Sc3V3Bi2 (Amm2)

The starting structure is that of Hf3Bi (P6_3/mmc), with Hf replaced by equal parts of Sc and V in one ordered arrangement.

How was it computed?
Quantum ESPRESSO relaxed the cell in PBE, with GBRV 1.5 ultrasoft PBE pseudopotentials, cutoffs of 45 Ry for the orbitals and 360 Ry for the density, and Gaussian smearing of 0.1 eV. That geometry also served for LAK (VASP). A copy was also relaxed with the machine-learned potential PET-OMat-S.

Computing times, on virtual CPUs of a shared server
Method | k-points | One run
PBE (Quantum ESPRESSO) | 7×7×7 | 2.8 min on 8 CPUs
LAK (VASP) | 7×7×7 | not given
PET-OMat-S | n/a | under 1 s on 1 CPU
One run is the wall time to compute the 8-atom cell from scratch, at fixed geometry with those k-points, plus any analysis of its bands, orbitals and charges, which differs between methods.

A machine-learned potential finds that this structure, once disturbed, distorts and gains at least 44 meV per atom. The density of states is a broadened average over interpolated bands, and can be 20% or more from the value at the Fermi level itself. The properties listed below are for a state without spin. A further run found that under PBE a magnetic state lies lower, so the missing moment comes from the set-up and isn't that functional's prediction. The k-mesh alone can make changes of about 3% in the density of states, so its trend here is hardly resolved.

Where are the atoms?
The crystal is orthorhombic (Amm2). Its primitive cell in extended XYZ format, in Å:
8
Lattice="4.8838 0 0 0 3.1117 5.2661 0 -3.1117 5.2661" pbc="T T T"
Sc 0 0 1.856
Sc 2.442 -1.609 6.07
Sc 2.442 1.609 6.07
V 0 1.99 4.419
V 0 -1.99 4.419
V 2.442 0 8.772
Bi 2.442 0 3.583
Bi 0 0 6.94

What does the calculation predict?
Method | Formation energy (eV/atom) | Volume per atom (Å³) | Density of states at E_F (states/eV per atom)
PBE | 0.060 | 20.01 | 1.18
PET-OMat-S | 0.064 | 20.36 | n/a
LAK | n/a | n/a | 1.03

It has no band gap in PBE, and the states at the Fermi level are mainly V d and Sc d.

What is known of its stability?
At 0 K, PET-OMat-S finds it unstable against strain. In PBE it is unstable against its elements, as long as it has no moment.